Relaxed structures: CrSnO2

In CrSnO2, one O atom in 14 was replaced by N, F or S. All runs used one cell of 28 atoms, in which the atoms and the lattice relaxed.

CrSnO2 (R-3m), spin-polarized, relaxed in r2SCAN:
{"group": "R-3m", "cell": {"a": 3.058, "c": 19.636}, "sites": [["Cr", "3a", 0, 0, 0], ["O", "6c", 0, 0, 0.3832], ["Sn", "3b", 0, 0, 0.5]]}

CrSnO2 (R-3m), spin-polarized, relaxed in PBEsol:
{"group": "R-3m", "cell": {"a": 3.048, "c": 19.548}, "sites": [["Cr", "3a", 0, 0, 0], ["O", "6c", 0, 0, 0.3824], ["Sn", "3b", 0, 0, 0.5]]}

CrSnO2 (R-3m), spin-polarized, relaxed in HSE06:
{"group": "R-3m", "cell": {"a": 3.053, "c": 19.603}, "sites": [["Cr", "3a", 0, 0, 0], ["O", "6c", 0, 0, 0.383], ["Sn", "3b", 0, 0, 0.5]]}

CrSnO2 (R-3m), spin-polarized, relaxed in HISS:
{"group": "R-3m", "cell": {"a": 3.042, "c": 19.541}, "sites": [["Cr", "3a", 0, 0, 0], ["O", "6c", 0, 0, 0.3832], ["Sn", "3b", 0, 0, 0.5]]}

N substituting for O in CrSnO2 (R-3m), 1 in 14, spin-polarized, relaxed in r2SCAN:
{"group": "R3", "cell": {"a": 8.081, "c": 19.49}, "sites": [["Cr", "3a", 0, 0, 0.4284], ["Cr", "9b", 0.0474, 0.8104, 0.095], ["Cr", "9b", 0.1453, 0.4314, 0.4301], ["N", "3a", 0, 0, 0.8124], ["O", "3a", 0, 0, 0.0452], ["O", "9b", 0.0466, 0.8099, 0.4792], ["O", "9b", 0.048, 0.8089, 0.7112], ["O", "9b", 0.1433, 0.4298, 0.8124], ["O", "9b", 0.1464, 0.4291, 0.044], ["Sn", "3a", 0, 0, 0.9208], ["Sn", "9b", 0.0476, 0.8093, 0.596], ["Sn", "9b", 0.143, 0.4284, 0.9298]]}

N substituting for O in CrSnO2 (R-3m), 1 in 14, spin-polarized, relaxed in PBEsol:
{"group": "R3", "cell": {"a": 8.046, "c": 19.496}, "sites": [["Cr", "3a", 0, 0, 0.5718], ["Cr", "9b", 0.047, 0.2344, 0.2362], ["Cr", "9b", 0.1439, 0.7145, 0.5717], ["N", "3a", 0, 0, 0.1897], ["O", "3a", 0, 0, 0.9534], ["O", "9b", 0.0474, 0.2379, 0.8553], ["O", "9b", 0.0503, 0.2378, 0.6216], ["O", "9b", 0.1422, 0.7147, 0.9543], ["O", "9b", 0.1433, 0.7138, 0.1886], ["Sn", "3a", 0, 0, 0.0787], ["Sn", "9b", 0.0481, 0.2383, 0.7368], ["Sn", "9b", 0.1428, 0.7146, 0.0708]]}

N substituting for O in CrSnO2 (R-3m), 1 in 14, spin-polarized, relaxed in HSE06:
{"group": "R3", "cell": {"a": 8.071, "c": 19.447}, "sites": [["Cr", "3a", 0, 0, 0.2858], ["Cr", "9b", 0.0473, 0.2357, 0.9512], ["Cr", "9b", 0.1439, 0.7138, 0.2858], ["N", "3a", 0, 0, 0.9019], ["O", "3a", 0, 0, 0.6683], ["O", "9b", 0.0469, 0.2371, 0.5684], ["O", "9b", 0.0508, 0.2377, 0.3368], ["O", "9b", 0.1422, 0.7148, 0.6698], ["O", "9b", 0.1435, 0.7134, 0.9018], ["Sn", "3a", 0, 0, 0.7949], ["Sn", "9b", 0.0481, 0.2385, 0.451], ["Sn", "9b", 0.1426, 0.7144, 0.7849]]}

N substituting for O in CrSnO2 (R-3m), 1 in 14, spin-polarized, relaxed in HISS:
{"group": "R3", "cell": {"a": 8.036, "c": 19.385}, "sites": [["Cr", "3a", 0, 0, 0.8571], ["Cr", "9b", 0.0472, 0.8107, 0.5238], ["Cr", "9b", 0.1449, 0.4308, 0.8582], ["N", "3a", 0, 0, 0.2412], ["O", "3a", 0, 0, 0.4747], ["O", "9b", 0.0466, 0.8101, 0.9079], ["O", "9b", 0.0482, 0.8087, 0.1394], ["O", "9b", 0.1431, 0.4295, 0.2414], ["O", "9b", 0.1462, 0.429, 0.4725], ["Sn", "3a", 0, 0, 0.3473], ["Sn", "9b", 0.0478, 0.8093, 0.0247], ["Sn", "9b", 0.1429, 0.4281, 0.3585]]}

F substituting for O in CrSnO2 (R-3m), 1 in 14, spin-polarized, relaxed in r2SCAN:
{"group": "R3", "cell": {"a": 8.127, "c": 20.007}, "sites": [["Cr", "3a", 0, 0, 0.7144], ["Cr", "9b", 0.0466, 0.8058, 0.3819], ["Cr", "9b", 0.1355, 0.4194, 0.7114], ["F", "3a", 0, 0, 0.0951], ["O", "3a", 0, 0, 0.3338], ["O", "9b", 0.0472, 0.8098, 0.999], ["O", "9b", 0.0505, 0.8109, 0.7628], ["O", "9b", 0.1406, 0.4269, 0.0963], ["O", "9b", 0.1442, 0.4283, 0.3324], ["Sn", "3a", 0, 0, 0.2281], ["Sn", "9b", 0.0481, 0.8103, 0.8811], ["Sn", "9b", 0.1432, 0.4288, 0.2112]]}

F substituting for O in CrSnO2 (R-3m), 1 in 14, spin-polarized, relaxed in PBEsol:
{"group": "R3", "cell": {"a": 8.099, "c": 19.874}, "sites": [["Cr", "3a", 0, 0, 0.1429], ["Cr", "9b", 0.0493, 0.2471, 0.8125], ["Cr", "9b", 0.1392, 0.7132, 0.1419], ["F", "3a", 0, 0, 0.7611], ["O", "3a", 0, 0, 0.5226], ["O", "9b", 0.0469, 0.2395, 0.4281], ["O", "9b", 0.0494, 0.2384, 0.191], ["O", "9b", 0.1434, 0.7139, 0.5243], ["O", "9b", 0.1444, 0.717, 0.7617], ["Sn", "3a", 0, 0, 0.6296], ["Sn", "9b", 0.0477, 0.238, 0.3123], ["Sn", "9b", 0.1436, 0.7147, 0.6428]]}

F substituting for O in CrSnO2 (R-3m), 1 in 14, spin-polarized, relaxed in HSE06:
{"group": "R3", "cell": {"a": 8.118, "c": 20.009}, "sites": [["Cr", "3a", 0, 0, 0.2856], ["Cr", "9b", 0.0496, 0.2477, 0.9552], ["Cr", "9b", 0.1389, 0.7135, 0.2848], ["F", "3a", 0, 0, 0.9052], ["O", "3a", 0, 0, 0.666], ["O", "9b", 0.0469, 0.2397, 0.5706], ["O", "9b", 0.0495, 0.2385, 0.3339], ["O", "9b", 0.1431, 0.7139, 0.6674], ["O", "9b", 0.1442, 0.7174, 0.9042], ["Sn", "3a", 0, 0, 0.771], ["Sn", "9b", 0.0477, 0.2379, 0.456], ["Sn", "9b", 0.1435, 0.7148, 0.7854]]}

F substituting for O in CrSnO2 (R-3m), 1 in 14, spin-polarized, relaxed in HISS:
{"group": "R3", "cell": {"a": 8.089, "c": 19.945}, "sites": [["Cr", "3a", 0, 0, 0.1427], ["Cr", "9b", 0.0495, 0.2475, 0.8124], ["Cr", "9b", 0.1389, 0.7135, 0.1419], ["F", "3a", 0, 0, 0.7627], ["O", "3a", 0, 0, 0.5235], ["O", "9b", 0.0469, 0.2396, 0.4275], ["O", "9b", 0.0497, 0.2385, 0.191], ["O", "9b", 0.1432, 0.7139, 0.5245], ["O", "9b", 0.1441, 0.7175, 0.7611], ["Sn", "3a", 0, 0, 0.6281], ["Sn", "9b", 0.0476, 0.2377, 0.3132], ["Sn", "9b", 0.1435, 0.7147, 0.6428]]}

S substituting for O in CrSnO2 (R-3m), 1 in 14, spin-polarized, relaxed in r2SCAN:
{"group": "R3", "cell": {"a": 8.151, "c": 20.072}, "sites": [["Cr", "3a", 0, 0, 0.7117], ["Cr", "9b", 0.0455, 0.8042, 0.3822], ["Cr", "9b", 0.1318, 0.4146, 0.7103], ["O", "3a", 0, 0, 0.3388], ["O", "9b", 0.0481, 0.8082, 0.9963], ["O", "9b", 0.0498, 0.8158, 0.761], ["O", "9b", 0.1384, 0.4292, 0.0963], ["O", "9b", 0.1509, 0.4268, 0.3284], ["S", "3a", 0, 0, 0.1085], ["Sn", "3a", 0, 0, 0.2343], ["Sn", "9b", 0.0504, 0.8106, 0.8824], ["Sn", "9b", 0.1441, 0.4263, 0.2119]]}

S substituting for O in CrSnO2 (R-3m), 1 in 14, spin-polarized, relaxed in PBEsol:
{"group": "R3", "cell": {"a": 8.116, "c": 19.982}, "sites": [["Cr", "3a", 0, 0, 0.8545], ["Cr", "9b", 0.0453, 0.804, 0.5252], ["Cr", "9b", 0.1322, 0.4154, 0.8532], ["O", "3a", 0, 0, 0.4831], ["O", "9b", 0.0477, 0.8085, 0.1401], ["O", "9b", 0.0502, 0.8163, 0.9033], ["O", "9b", 0.1382, 0.4287, 0.2384], ["O", "9b", 0.1512, 0.427, 0.4719], ["S", "3a", 0, 0, 0.2511], ["Sn", "3a", 0, 0, 0.3776], ["Sn", "9b", 0.05, 0.8103, 0.0244], ["Sn", "9b", 0.1438, 0.4262, 0.3548]]}

S substituting for O in CrSnO2 (R-3m), 1 in 14, spin-polarized, relaxed in HSE06:
{"group": "R3", "cell": {"a": 8.141, "c": 20.051}, "sites": [["Cr", "3a", 0, 0, 0.2883], ["Cr", "9b", 0.0509, 0.2528, 0.9563], ["Cr", "9b", 0.1374, 0.7124, 0.2845], ["O", "3a", 0, 0, 0.6611], ["O", "9b", 0.0425, 0.2374, 0.5705], ["O", "9b", 0.0573, 0.2402, 0.3381], ["O", "9b", 0.1417, 0.7149, 0.6702], ["O", "9b", 0.1488, 0.7163, 0.906], ["S", "3a", 0, 0, 0.8913], ["Sn", "3a", 0, 0, 0.7653], ["Sn", "9b", 0.0514, 0.2406, 0.4556], ["Sn", "9b", 0.1441, 0.7176, 0.7836]]}

S substituting for O in CrSnO2 (R-3m), 1 in 14, spin-polarized, relaxed in HISS:
{"group": "R3", "cell": {"a": 8.111, "c": 19.997}, "sites": [["Cr", "3a", 0, 0, 0.5741], ["Cr", "9b", 0.0511, 0.253, 0.242], ["Cr", "9b", 0.1376, 0.7125, 0.5702], ["O", "3a", 0, 0, 0.9472], ["O", "9b", 0.0425, 0.2373, 0.856], ["O", "9b", 0.0572, 0.2404, 0.6239], ["O", "9b", 0.1418, 0.7151, 0.9562], ["O", "9b", 0.1486, 0.7162, 0.1918], ["S", "3a", 0, 0, 0.1769], ["Sn", "3a", 0, 0, 0.0511], ["Sn", "9b", 0.0515, 0.2406, 0.7414], ["Sn", "9b", 0.1444, 0.7179, 0.0688]]}
